Relaxed structures: Cd3HgSeTe3

In Cd3HgSeTe3, every Hg atom was replaced by Be, Zn or Pb. Each began in the structure of Cd3HgSeTe3, and the atoms and the lattice relaxed within its symmetry.

Cd3HgSeTe3 (P3m1), relaxed in PBEsol (VASP):
{"group": "P3m1", "cell": {"a": 4.525, "c": 14.804}, "sites": [["Cd", "1a", 0, 0, 0.7611], ["Cd", "1c", "2/3", "1/3", 0.5041], ["Cd", "1c", "2/3", "1/3", 0.9878], ["Hg", "1a", 0, 0, 0.2472], ["Se", "1a", 0, 0, 0.9396], ["Te", "1a", 0, 0, 0.4372], ["Te", "1c", "2/3", "1/3", 0.1791], ["Te", "1c", "2/3", "1/3", 0.6939]]}

Cd3HgSeTe3 (P3m1), relaxed in r2SCAN0 (VASP):
{"group": "P3m1", "cell": {"a": 4.543, "c": 14.78}, "sites": [["Cd", "1a", 0, 0, 0.7603], ["Cd", "1c", "2/3", "1/3", 0.5025], ["Cd", "1c", "2/3", "1/3", 0.9895], ["Hg", "1a", 0, 0, 0.2465], ["Se", "1a", 0, 0, 0.9398], ["Te", "1a", 0, 0, 0.437], ["Te", "1c", "2/3", "1/3", 0.1805], ["Te", "1c", "2/3", "1/3", 0.6939]]}

Cd3HgSeTe3 (P3m1), relaxed in HSE06 (VASP):
{"group": "P3m1", "cell": {"a": 4.569, "c": 14.888}, "sites": [["Cd", "1a", 0, 0, 0.76], ["Cd", "1c", "2/3", "1/3", 0.5026], ["Cd", "1c", "2/3", "1/3", 0.9899], ["Hg", "1a", 0, 0, 0.2468], ["Se", "1a", 0, 0, 0.9394], ["Te", "1a", 0, 0, 0.4371], ["Te", "1c", "2/3", "1/3", 0.1806], ["Te", "1c", "2/3", "1/3", 0.6937]]}

Cd3BeSeTe3 (P3m1), relaxed in PBEsol (VASP):
{"group": "P3m1", "cell": {"a": 4.344, "c": 14.492}, "sites": [["Be", "1a", 0, 0, 0.246], ["Cd", "1a", 0, 0, 0.7638], ["Cd", "1c", "2/3", "1/3", 0.0051], ["Cd", "1c", "2/3", "1/3", 0.4934], ["Se", "1a", 0, 0, 0.9442], ["Te", "1a", 0, 0, 0.4138], ["Te", "1c", "2/3", "1/3", 0.199], ["Te", "1c", "2/3", "1/3", 0.6847]]}

Cd3BeSeTe3 (P3m1), relaxed in r2SCAN0 (VASP):
{"group": "P3m1", "cell": {"a": 4.364, "c": 14.552}, "sites": [["Be", "1a", 0, 0, 0.2469], ["Cd", "1a", 0, 0, 0.7638], ["Cd", "1c", "2/3", "1/3", 0.0045], ["Cd", "1c", "2/3", "1/3", 0.4934], ["Se", "1a", 0, 0, 0.944], ["Te", "1a", 0, 0, 0.4143], ["Te", "1c", "2/3", "1/3", 0.1983], ["Te", "1c", "2/3", "1/3", 0.6849]]}

Cd3BeSeTe3 (P3m1), relaxed in HSE06 (VASP):
{"group": "P3m1", "cell": {"a": 4.38, "c": 14.631}, "sites": [["Be", "1a", 0, 0, 0.247], ["Cd", "1a", 0, 0, 0.7637], ["Cd", "1c", "2/3", "1/3", 0.0052], ["Cd", "1c", "2/3", "1/3", 0.4929], ["Se", "1a", 0, 0, 0.944], ["Te", "1a", 0, 0, 0.4136], ["Te", "1c", "2/3", "1/3", 0.199], ["Te", "1c", "2/3", "1/3", 0.6845]]}

Cd3ZnSeTe3 (P3m1), relaxed in r2SCAN0 (VASP):
{"group": "P3m1", "cell": {"a": 4.458, "c": 14.658}, "sites": [["Cd", "1a", 0, 0, 0.7623], ["Cd", "1c", "2/3", "1/3", 0.4981], ["Cd", "1c", "2/3", "1/3", 0.9967], ["Se", "1a", 0, 0, 0.9425], ["Te", "1a", 0, 0, 0.4257], ["Te", "1c", "2/3", "1/3", 0.1899], ["Te", "1c", "2/3", "1/3", 0.69], ["Zn", "1a", 0, 0, 0.2447]]}

Cd3ZnSeTe3 (P3m1), relaxed in HSE06 (VASP):
{"group": "P3m1", "cell": {"a": 4.482, "c": 14.763}, "sites": [["Cd", "1a", 0, 0, 0.7621], ["Cd", "1c", "2/3", "1/3", 0.4982], ["Cd", "1c", "2/3", "1/3", 0.9967], ["Se", "1a", 0, 0, 0.9422], ["Te", "1a", 0, 0, 0.426], ["Te", "1c", "2/3", "1/3", 0.1898], ["Te", "1c", "2/3", "1/3", 0.6898], ["Zn", "1a", 0, 0, 0.2451]]}

Cd3PbSeTe3 (P3m1), unstable to distortion according to a learned potential, relaxed in r2SCAN0 (VASP):
{"group": "P3m1", "cell": {"a": 4.539, "c": 15.977}, "sites": [["Cd", "1a", 0, 0, 0.762], ["Cd", "1c", "2/3", "1/3", 0.523], ["Cd", "1c", "2/3", "1/3", 0.9705], ["Pb", "1a", 0, 0, 0.2497], ["Se", "1a", 0, 0, 0.9304], ["Te", "1a", 0, 0, 0.4605], ["Te", "1c", "2/3", "1/3", 0.1515], ["Te", "1c", "2/3", "1/3", 0.7025]]}

Cd3PbSeTe3 (P3m1), unstable to distortion according to a learned potential, relaxed in HSE06 (VASP):
{"group": "P3m1", "cell": {"a": 4.566, "c": 16.058}, "sites": [["Cd", "1a", 0, 0, 0.7617], ["Cd", "1c", "2/3", "1/3", 0.5225], ["Cd", "1c", "2/3", "1/3", 0.9713], ["Pb", "1a", 0, 0, 0.2499], ["Se", "1a", 0, 0, 0.9303], ["Te", "1a", 0, 0, 0.46], ["Te", "1c", "2/3", "1/3", 0.1524], ["Te", "1c", "2/3", "1/3", 0.7021]]}

Cd3PbSeTe3 (P3m1), held on the lattice of Cd3HgSeTe3, relaxed in PBEsol (VASP):
{"group": "P3m1", "cell": {"a": 4.525, "c": 14.804}, "sites": [["Cd", "1a", 0, 0, 0.7606], ["Cd", "1c", "2/3", "1/3", 0.5192], ["Cd", "1c", "2/3", "1/3", 0.9636], ["Pb", "1a", 0, 0, 0.2503], ["Se", "1a", 0, 0, 0.9368], ["Te", "1a", 0, 0, 0.4622], ["Te", "1c", "2/3", "1/3", 0.1518], ["Te", "1c", "2/3", "1/3", 0.7056]]}

Cd3PbSeTe3 (P3m1), held on the lattice of Cd3HgSeTe3, relaxed in r2SCAN0 (VASP):
{"group": "P3m1", "cell": {"a": 4.543, "c": 14.78}, "sites": [["Cd", "1a", 0, 0, 0.7599], ["Cd", "1c", "2/3", "1/3", 0.5188], ["Cd", "1c", "2/3", "1/3", 0.9633], ["Pb", "1a", 0, 0, 0.2496], ["Se", "1a", 0, 0, 0.9364], ["Te", "1a", 0, 0, 0.4633], ["Te", "1c", "2/3", "1/3", 0.1524], ["Te", "1c", "2/3", "1/3", 0.7063]]}

Cd3PbSeTe3 (P3m1), held on the lattice of Cd3HgSeTe3, relaxed in HSE06 (VASP):
{"group": "P3m1", "cell": {"a": 4.569, "c": 14.89}, "sites": [["Cd", "1a", 0, 0, 0.7598], ["Cd", "1c", "2/3", "1/3", 0.5187], ["Cd", "1c", "2/3", "1/3", 0.9645], ["Pb", "1a", 0, 0, 0.2497], ["Se", "1a", 0, 0, 0.936], ["Te", "1a", 0, 0, 0.4626], ["Te", "1c", "2/3", "1/3", 0.153], ["Te", "1c", "2/3", "1/3", 0.7057]]}
